Relaxed structures: Ti4V3C3N4

The amount of Mn in Ti4V3C3N4 was varied, by putting it in place of one V atom (site 3 of 3) in cells of 42 and 28 atoms. In each cell the atoms and the lattice relaxed.

Ti4V3C3N4 (R3m), relaxed in PBEsol:
{"group": "R3m", "cell": {"a": 2.958, "c": 50.649}, "sites": [["C", "3a", 0, 0, 0.0716], ["C", "3a", 0, 0, 0.2147], ["C", "3a", 0, 0, 0.3549], ["N", "3a", 0, 0, 0.4992], ["N", "3a", 0, 0, 0.6421], ["N", "3a", 0, 0, 0.787], ["N", "3a", 0, 0, 0.9302], ["Ti", "3a", 0, 0, 0.4291], ["Ti", "3a", 0, 0, 0.5725], ["Ti", "3a", 0, 0, 0.7132], ["Ti", "3a", 0, 0, 0.8568], ["V", "3a", 0, 0, 0.1432], ["V", "3a", 0, 0, 0.2864], ["V", "3a", 0, 0, 0.9991]]}

Mn substituting for V (site 3 of 3) in Ti4V3C3N4 (R3m), 11.1% Mn, spin-polarized, relaxed in r2SCAN (doubtful):
42
Lattice="0.0024 5.1952 -0.0025 4.5003 -2.5955 -0.0025 -1.4869 -0.8584 -17.0474" pbc="T T T"
V 1.524 -0.851 -17.008
N 3.012 -1.721 -15.799
N 1.515 0.873 -15.799
N -0.002 3.462 -15.798
V -0.025 0.02 -14.69
Mn 3.007 0.005 -14.655
V 1.507 2.567 -14.692
N 1.492 -0.87 -13.461
N 0.019 1.737 -13.447
N 3.015 1.746 -13.449
Ti 3.015 -1.722 -12.225
Ti 1.516 0.875 -12.225
Ti 0.014 3.47 -12.224
C 0.013 0.007 -10.981
C 3.011 0.007 -10.971
C 1.515 2.606 -10.984
Ti 1.514 -0.857 -9.753
Ti 0.015 1.735 -9.735
Ti 3.011 1.744 -9.738
N 3.02 -1.743 -8.509
N 1.5 0.89 -8.509
N 0.022 3.475 -8.517
V 0.038 -0.049 -7.31
V 3.004 0.003 -7.316
V 1.478 2.656 -7.312
N 1.496 -0.867 -6.103
N 0.015 1.716 -6.12
N 2.995 1.753 -6.122
Ti 3.005 -1.733 -4.888
Ti 1.501 0.872 -4.888
Ti 0.004 3.465 -4.873
C 0.002 0.001 -3.662
C 3.006 0.004 -3.663
C 1.503 2.6 -3.664
Ti 1.505 -0.862 -2.37
Ti 0.002 1.73 -2.374
Ti 3.001 1.735 -2.377
C 3.003 -1.74 -1.12
C 1.494 0.874 -1.12
C 0.02 3.474 -1.115
V 0.004 0.018 -0.003
V 1.519 2.593 -0.006

Mn substituting for V (site 3 of 3) in Ti4V3C3N4 (R3m), 11.1% Mn, spin-polarized, relaxed in PBEsol:
42
Lattice="-0.0002 5.1216 0.0001 4.4353 -2.5609 0.0001 -1.4789 -0.8538 -16.8818" pbc="T T T"
V 1.488 -0.848 -16.845
V -0.011 1.713 -16.845
V 2.957 1.695 -16.845
N 2.956 -1.657 -15.624
N 1.521 0.828 -15.624
N -0.044 3.389 -15.623
V -0.001 0 -14.516
Mn 2.956 -0.001 -14.453
V 1.478 2.56 -14.516
N 1.483 -0.851 -13.358
N -0.005 1.71 -13.357
N 2.956 1.701 -13.357
Ti 2.957 -1.701 -12.112
Ti 1.484 0.851 -12.112
Ti -0.005 3.411 -12.112
C 0 0 -10.881
C 2.957 0 -10.875
C 1.478 2.561 -10.881
Ti 1.478 -0.854 -9.634
Ti 0 1.707 -9.633
Ti 2.956 1.707 -9.633
N 2.957 -1.707 -8.404
N 1.478 0.854 -8.404
N 0 3.414 -8.401
V 0.001 0.002 -7.254
V 2.954 -0.002 -7.253
V 1.481 2.561 -7.254
N 1.478 -0.854 -6.091
N 0 1.707 -6.092
N 2.957 1.707 -6.092
Ti 0 3.414 -4.851
Ti 2.957 -1.707 -4.848
Ti 1.478 0.854 -4.848
C 0 0 -3.626
C 2.957 0 -3.627
C 1.478 2.561 -3.626
Ti 1.482 -0.852 -2.356
Ti 0 1.702 -2.355
Ti 2.952 1.709 -2.355
C 2.957 -1.707 -1.082
C 1.478 0.853 -1.082
C 0 3.414 -1.1

Mn substituting for V (site 3 of 3) in Ti4V3C3N4 (R3m), 16.7% Mn, spin-polarized, relaxed in r2SCAN (doubtful):
28
Lattice="1.498 -2.5946 0 -1.498 -2.5946 0 1.498 0.8649 -34.2519" pbc="T T T"
N 1.498 -2.595 -33.086
Mn 1.498 -0.865 -31.833
N 0 -1.73 -30.558
Ti 1.498 -2.595 -29.361
C 1.498 -0.865 -28.103
Ti 0 -1.73 -26.881
N 1.498 -2.595 -25.621
V 1.498 -0.865 -24.442
N 0 -1.73 -23.249
Ti 1.498 -2.595 -21.997
C 1.498 -0.865 -20.779
Ti 0 -1.73 -19.503
C 1.498 -2.595 -18.227
V 0 -3.459 -17.088
N 0 -1.73 -15.877
V 1.498 -2.595 -14.726
N 0 -3.459 -13.523
Ti 0 -1.73 -12.272
C 1.498 -2.595 -11.042
Ti 0 -3.459 -9.808
N 0 -1.73 -8.558
V 1.498 -2.595 -7.376
N 0 -3.459 -6.185
Ti 0 -1.73 -4.924
C 1.498 -2.595 -3.723
Ti 0 -3.459 -2.437
C 0 -1.73 -1.168
V 1.498 -2.595 -0.054

Mn substituting for V (site 3 of 3) in Ti4V3C3N4 (R3m), 16.7% Mn, spin-polarized, relaxed in PBEsol:
28
Lattice="1.4791 -2.5618 0 -1.4791 -2.5618 0 1.4791 0.8539 -33.6532" pbc="T T T"
V 0 -1.708 -33.583
N 1.479 -2.562 -32.341
Mn 1.479 -0.854 -31.269
N 0 -1.708 -30.184
Ti 1.479 -2.562 -28.948
C 1.479 -0.854 -27.715
Ti 0 -1.708 -26.467
N 1.479 -2.562 -25.237
V 1.479 -0.854 -24.087
N 0 -1.708 -22.928
Ti 1.479 -2.562 -21.687
C 1.479 -0.854 -20.461
Ti 0 -1.708 -19.193
C 1.479 -2.562 -17.926
V 0 -3.416 -16.787
N 0 -1.708 -15.589
V 1.479 -2.562 -14.456
N 0 -3.416 -13.298
Ti 0 -1.708 -12.068
C 1.479 -2.562 -10.826
Ti 0 -3.416 -9.581
N 0 -1.708 -8.355
V 1.479 -2.562 -7.21
N 0 -3.416 -6.043
Ti 0 -1.708 -4.798
C 1.479 -2.562 -3.582
Ti 0 -3.416 -2.308
C 0 -1.708 -1.041
